Relaxed structures: NaCaIrH6

Biaxial strain was applied to NaCaIrH6 in the (001) plane. Positive strain is tensile. The atoms and the rest of the lattice relaxed, so that the only stress is the imposed one.

NaCaIrH6 (P4/nmm), relaxed in MS-B86bl (VASP):
{"group": "P4/nmm", "origin": 2, "cell": {"a": 5.205, "c": 7.369}, "sites": [["Ca", "2b", 0.25, 0.75, 0.5], ["H", "2c", 0.25, 0.25, 0.5], ["H", "2c", 0.25, 0.25, 0.9541], ["H", "8j", 0.0229, 0.0229, 0.7384], ["Ir", "2c", 0.25, 0.25, 0.7294], ["Na", "2a", 0.25, 0.75, 0]]}

NaCaIrH6 (P4/nmm), -0.8% biaxial strain in the (001) plane, relaxed in HSE06 (VASP):
{"group": "P4/nmm", "origin": 2, "cell": {"a": 5.103, "c": 7.273}, "sites": [["Ca", "2b", 0.25, 0.75, 0.5], ["H", "2c", 0.25, 0.25, 0.4993], ["H", "2c", 0.25, 0.25, 0.9585], ["H", "8j", 0.0187, 0.0187, 0.7403], ["Ir", "2c", 0.25, 0.25, 0.7316], ["Na", "2a", 0.25, 0.75, 0]]}

NaCaIrH6 (P4/nmm), -0.8% biaxial strain in the (001) plane, relaxed in PBEsol (Quantum ESPRESSO):
{"group": "P4/nmm", "origin": 2, "cell": {"a": 5.055, "c": 7.214}, "sites": [["Ca", "2b", 0.25, 0.75, 0.5], ["H", "2c", 0.25, 0.25, 0.4965], ["H", "2c", 0.25, 0.25, 0.9605], ["H", "8j", 0.016, 0.016, 0.7406], ["Ir", "2c", 0.25, 0.25, 0.7312], ["Na", "2a", 0.25, 0.75, 0]]}

NaCaIrH6 (P4/nmm), -0.8% biaxial strain in the (001) plane, relaxed in r2SCAN (VASP):
{"group": "P4/nmm", "origin": 2, "cell": {"a": 5.093, "c": 7.238}, "sites": [["Ca", "2b", 0.25, 0.75, 0.5], ["H", "2c", 0.25, 0.25, 0.5002], ["H", "2c", 0.25, 0.25, 0.9618], ["H", "8j", 0.0181, 0.0181, 0.7428], ["Ir", "2c", 0.25, 0.25, 0.7337], ["Na", "2a", 0.25, 0.75, 0]]}

NaCaIrH6 (P4/nmm), -0.8% biaxial strain in the (001) plane, relaxed in MS-B86bl (VASP):
{"group": "P4/nmm", "origin": 2, "cell": {"a": 5.164, "c": 7.387}, "sites": [["Ca", "2b", 0.25, 0.75, 0.5], ["H", "2c", 0.25, 0.25, 0.5013], ["H", "2c", 0.25, 0.25, 0.9541], ["H", "8j", 0.0211, 0.0211, 0.7391], ["Ir", "2c", 0.25, 0.25, 0.7301], ["Na", "2a", 0.25, 0.75, 0]]}

NaCaIrH6 (P4/nmm), +0.8% biaxial strain in the (001) plane, relaxed in HSE06 (VASP):
{"group": "P4/nmm", "origin": 2, "cell": {"a": 5.185, "c": 7.212}, "sites": [["Ca", "2b", 0.25, 0.75, 0.5], ["H", "2c", 0.25, 0.25, 0.4967], ["H", "2c", 0.25, 0.25, 0.9599], ["H", "8j", 0.0222, 0.0222, 0.7401], ["Ir", "2c", 0.25, 0.25, 0.731], ["Na", "2a", 0.25, 0.75, 0]]}

NaCaIrH6 (P4/nmm), +0.8% biaxial strain in the (001) plane, relaxed in PBEsol (Quantum ESPRESSO):
{"group": "P4/nmm", "origin": 2, "cell": {"a": 5.136, "c": 7.153}, "sites": [["Ca", "2b", 0.25, 0.75, 0.5], ["H", "2c", 0.25, 0.25, 0.4934], ["H", "2c", 0.25, 0.25, 0.9616], ["H", "8j", 0.0196, 0.0196, 0.7396], ["Ir", "2c", 0.25, 0.25, 0.7301], ["Na", "2a", 0.25, 0.75, 0]]}

NaCaIrH6 (P4/nmm), +0.8% biaxial strain in the (001) plane, relaxed in r2SCAN (VASP):
{"group": "P4/nmm", "origin": 2, "cell": {"a": 5.175, "c": 7.18}, "sites": [["Ca", "2b", 0.25, 0.75, 0.5], ["H", "2c", 0.25, 0.25, 0.4972], ["H", "2c", 0.25, 0.25, 0.9628], ["H", "8j", 0.0216, 0.0216, 0.7418], ["Ir", "2c", 0.25, 0.25, 0.7326], ["Na", "2a", 0.25, 0.75, 0]]}

NaCaIrH6 (P4/nmm), +0.8% biaxial strain in the (001) plane, relaxed in MS-B86bl (VASP):
{"group": "P4/nmm", "origin": 2, "cell": {"a": 5.248, "c": 7.345}, "sites": [["Ca", "2b", 0.25, 0.75, 0.5], ["H", "2c", 0.25, 0.25, 0.4987], ["H", "2c", 0.25, 0.25, 0.9543], ["H", "8j", 0.0246, 0.0246, 0.7378], ["Ir", "2c", 0.25, 0.25, 0.7288], ["Na", "2a", 0.25, 0.75, 0]]}

NaCaIrH6 (P4/nmm), +1.6% biaxial strain in the (001) plane, relaxed in HSE06 (VASP):
{"group": "P4/nmm", "origin": 2, "cell": {"a": 5.226, "c": 7.188}, "sites": [["Ca", "2b", 0.25, 0.75, 0.5], ["H", "2c", 0.25, 0.25, 0.4949], ["H", "2c", 0.25, 0.25, 0.9599], ["H", "8j", 0.0239, 0.0239, 0.7389], ["Ir", "2c", 0.25, 0.25, 0.73], ["Na", "2a", 0.25, 0.75, 0]]}

NaCaIrH6 (P4/nmm), +1.6% biaxial strain in the (001) plane, relaxed in PBEsol (Quantum ESPRESSO):
{"group": "P4/nmm", "origin": 2, "cell": {"a": 5.177, "c": 7.124}, "sites": [["Ca", "2b", 0.25, 0.75, 0.5], ["H", "2c", 0.25, 0.25, 0.4918], ["H", "2c", 0.25, 0.25, 0.962], ["H", "8j", 0.0213, 0.0213, 0.739], ["Ir", "2c", 0.25, 0.25, 0.7295], ["Na", "2a", 0.25, 0.75, 0]]}

NaCaIrH6 (P4/nmm), +1.6% biaxial strain in the (001) plane, relaxed in r2SCAN (VASP):
{"group": "P4/nmm", "origin": 2, "cell": {"a": 5.216, "c": 7.146}, "sites": [["Ca", "2b", 0.25, 0.75, 0.5], ["H", "2c", 0.25, 0.25, 0.4956], ["H", "2c", 0.25, 0.25, 0.9635], ["H", "8j", 0.0234, 0.0234, 0.7414], ["Ir", "2c", 0.25, 0.25, 0.7321], ["Na", "2a", 0.25, 0.75, 0]]}

NaCaIrH6 (P4/nmm), +1.6% biaxial strain in the (001) plane, relaxed in MS-B86bl (VASP):
{"group": "P4/nmm", "origin": 2, "cell": {"a": 5.289, "c": 7.318}, "sites": [["Ca", "2b", 0.25, 0.75, 0.5], ["H", "2c", 0.25, 0.25, 0.4972], ["H", "2c", 0.25, 0.25, 0.9546], ["H", "8j", 0.0263, 0.0263, 0.7372], ["Ir", "2c", 0.25, 0.25, 0.7282], ["Na", "2a", 0.25, 0.75, 0]]}

NaCaIrH6 (P4/nmm), +1.6% biaxial strain in the (001) plane, other dimensions held, relaxed in HSE06 (VASP):
{"group": "P4/nmm", "origin": 2, "cell": {"a": 5.226, "c": 7.241}, "sites": [["Ca", "2b", 0.25, 0.75, 0.5], ["H", "2c", 0.25, 0.25, 0.4959], ["H", "2c", 0.25, 0.25, 0.9576], ["H", "8j", 0.0238, 0.0238, 0.738], ["Ir", "2c", 0.25, 0.25, 0.7292], ["Na", "2a", 0.25, 0.75, 0]]}

NaCaIrH6 (P4/nmm), +1.6% biaxial strain in the (001) plane, other dimensions held, relaxed in PBEsol (Quantum ESPRESSO):
{"group": "P4/nmm", "origin": 2, "cell": {"a": 5.177, "c": 7.183}, "sites": [["Ca", "2b", 0.25, 0.75, 0.5], ["H", "2c", 0.25, 0.25, 0.493], ["H", "2c", 0.25, 0.25, 0.9594], ["H", "8j", 0.0213, 0.0213, 0.7382], ["Ir", "2c", 0.25, 0.25, 0.7287], ["Na", "2a", 0.25, 0.75, 0]]}

NaCaIrH6 (P4/nmm), +1.6% biaxial strain in the (001) plane, other dimensions held, relaxed in r2SCAN (VASP):
{"group": "P4/nmm", "origin": 2, "cell": {"a": 5.216, "c": 7.209}, "sites": [["Ca", "2b", 0.25, 0.75, 0.5], ["H", "2c", 0.25, 0.25, 0.4967], ["H", "2c", 0.25, 0.25, 0.9607], ["H", "8j", 0.0233, 0.0233, 0.7403], ["Ir", "2c", 0.25, 0.25, 0.7312], ["Na", "2a", 0.25, 0.75, 0]]}

NaCaIrH6 (P4/nmm), +1.6% biaxial strain in the (001) plane, other dimensions held, relaxed in MS-B86bl (VASP):
{"group": "P4/nmm", "origin": 2, "cell": {"a": 5.289, "c": 7.368}, "sites": [["Ca", "2b", 0.25, 0.75, 0.5], ["H", "2c", 0.25, 0.25, 0.498], ["H", "2c", 0.25, 0.25, 0.9524], ["H", "8j", 0.0262, 0.0262, 0.7363], ["Ir", "2c", 0.25, 0.25, 0.7274], ["Na", "2a", 0.25, 0.75, 0]]}
